Computed properties of Y4PdAl3 (Pmm2)

This crystal was modelled from Y4PtAl3 (Pmm2) by replacing Pt by Pd.

How was it computed?
We optimised the atoms and lattice with plane-wave r2SCAN in VASP, keeping the symmetry. For comparison we relaxed it with PBEsol (VASP), the machine-learned potential PET-OMat-S and BEEF-vdW (VASP).

Computing times, on virtual CPUs of a shared Intel Xeon server
Method | k-points | One run
r2SCAN (VASP) | 9×8×3 | not given
r2SCAN (GPAW) | 9×8×3 | 6.6 min on 4 CPUs
PBEsol (VASP) | 9×8×3 | not given
BEEF-vdW (VASP) | 9×8×3 | not given
LAK (VASP) | 9×8×3 | not given
PET-OMat-S | n/a | under 1 s on 1 CPU
One run is the wall time to compute the 8-atom cell from scratch, at fixed geometry with those k-points, plus any analysis of its bands, orbitals and charges, which differs between methods.

BEEF-vdW is a GGA with nonlocal correlation for dispersion forces, fitted with surface chemistry in mind. The density of states is a broadened average over interpolated bands, and can be 20% or more from the value at the Fermi level itself.

Where are the atoms?
data_Y4PdAl3
_symmetry_space_group_name_H-M 'Pmm2'
_symmetry_Int_Tables_number 25
_cell_length_a 3.856
_cell_length_b 4.428
_cell_length_c 11.364
_cell_angle_alpha 90
_cell_angle_beta 90
_cell_angle_gamma 90
loop_
_atom_site_label
_atom_site_fract_x
_atom_site_fract_y
_atom_site_fract_z
Al1 0 0.5 0.59
Al2 0.5 0 0.2281
Al3 0.5 0.5 0.0912
Y1 0 0 0.0033
Y2 0 0.5 0.3146
Y3 0.5 0 0.5261
Y4 0.5 0.5 0.8033
Pd1 0 0 0.732

What does the calculation predict?
Formation energy (eV/atom): r2SCAN gives −0.580, PBEsol gives −0.522, PET-OMat-S gives −0.536, BEEF-vdW gives −0.524
Volume per atom (Å³): r2SCAN gives 24.26, PBEsol gives 23.37, PET-OMat-S gives 24.23, BEEF-vdW gives 24.17
Bulk modulus (GPa): PET-OMat-S gives 63
Density of states at E_F (states/eV per atom): r2SCAN gives 0.74, PBEsol gives 0.88, BEEF-vdW gives 0.89

It has no band gap in r2SCAN.

What is known of its stability?
At 0 K, PET-OMat-S finds a vibration that is very soft or unstable.